Relaxed structures: Sn2Ge3SiN8

A uniaxial stress strained Sn2Ge3SiN8 along [001]. Positive strain is tensile. Indices refer to the conventional cell of the ordered crystal (Cm). The atoms and the rest of the lattice relaxed, so that the only stress is the imposed one.

Sn2Ge3SiN8 (Cm), -2.4% uniaxial strain along [001], relaxed in PBEsol (VASP):
{"group": "Cm", "cell": {"a": 10.304, "b": 5.935, "c": 5.857, "beta": 123.89}, "sites": [["Ge", "2a", 0.0029, 0.5, 0.5116], ["Ge", "4b", 0.3768, 0.2513, 0.8771], ["N", "2a", 0.3618, 0, 0.1018], ["N", "2a", 0.3742, 0, 0.6461], ["N", "2a", 0.3816, 0.5, 0.097], ["N", "2a", 0.3952, 0.5, 0.664], ["N", "4b", 0.1082, 0.2243, 0.086], ["N", "4b", 0.1353, 0.2369, 0.6552], ["Si", "2a", 0.1215, 0, 0.8734], ["Sn", "2a", 0.1256, 0, 0.377], ["Sn", "2a", 0.2466, 0.5, 0.2423]]}

Sn2Ge3SiN8 (Cm), -1.2% uniaxial strain along [001], relaxed in PBEsol (VASP):
{"group": "Cm", "cell": {"a": 10.299, "b": 5.939, "c": 5.929, "beta": 124.37}, "sites": [["Ge", "2a", 0.0027, 0.5, 0.5119], ["Ge", "4b", 0.3765, 0.2515, 0.8766], ["N", "2a", 0.3616, 0, 0.1007], ["N", "2a", 0.3748, 0, 0.6475], ["N", "2a", 0.3806, 0.5, 0.0946], ["N", "2a", 0.3946, 0.5, 0.6646], ["N", "4b", 0.1091, 0.2235, 0.087], ["N", "4b", 0.1344, 0.2357, 0.6542], ["Si", "2a", 0.1223, 0, 0.8749], ["Sn", "2a", 0.1255, 0, 0.3767], ["Sn", "2a", 0.2479, 0.5, 0.2435]]}

Sn2Ge3SiN8 (Cm), +1.2% uniaxial strain along [001], relaxed in PBEsol (VASP):
{"group": "Cm", "cell": {"a": 10.29, "b": 5.947, "c": 6.074, "beta": 125.31}, "sites": [["Ge", "2a", 0.0025, 0.5, 0.5129], ["Ge", "4b", 0.376, 0.2517, 0.8758], ["N", "2a", 0.3613, 0, 0.0985], ["N", "2a", 0.3761, 0, 0.6501], ["N", "2a", 0.3786, 0.5, 0.0903], ["N", "2a", 0.3935, 0.5, 0.6659], ["N", "4b", 0.1107, 0.2221, 0.0888], ["N", "4b", 0.1327, 0.2334, 0.6521], ["Si", "2a", 0.1234, 0, 0.8771], ["Sn", "2a", 0.1254, 0, 0.3759], ["Sn", "2a", 0.2503, 0.5, 0.2458]]}

Sn2Ge3SiN8 (Cm), +2.4% uniaxial strain along [001], relaxed in PBEsol (VASP):
{"group": "Cm", "cell": {"a": 10.29, "b": 5.951, "c": 6.146, "beta": 125.78}, "sites": [["Ge", "2a", 0.0024, 0.5, 0.5137], ["Ge", "4b", 0.3758, 0.2518, 0.8755], ["N", "2a", 0.3611, 0, 0.0972], ["N", "2a", 0.3768, 0, 0.6514], ["N", "2a", 0.3777, 0.5, 0.0883], ["N", "2a", 0.3929, 0.5, 0.6665], ["N", "4b", 0.1115, 0.2215, 0.0897], ["N", "4b", 0.1317, 0.2324, 0.651], ["Si", "2a", 0.1239, 0, 0.8782], ["Sn", "2a", 0.1254, 0, 0.3755], ["Sn", "2a", 0.2517, 0.5, 0.2469]]}

Sn2Ge3SiN8 (Cm), +2.4% uniaxial strain along [001], other dimensions held, relaxed in PBEsol (VASP):
{"group": "Cm", "cell": {"a": 10.376, "b": 5.942, "c": 6.146, "beta": 125.49}, "sites": [["Ge", "2a", 0.0025, 0.5, 0.5146], ["Ge", "4b", 0.3762, 0.2515, 0.876], ["N", "2a", 0.3602, 0, 0.096], ["N", "2a", 0.3754, 0, 0.6495], ["N", "2a", 0.3792, 0.5, 0.0904], ["N", "2a", 0.3936, 0.5, 0.6667], ["N", "4b", 0.1107, 0.2222, 0.0888], ["N", "4b", 0.1323, 0.233, 0.652], ["Si", "2a", 0.1234, 0, 0.8773], ["Sn", "2a", 0.1254, 0, 0.3755], ["Sn", "2a", 0.2518, 0.5, 0.2464]]}
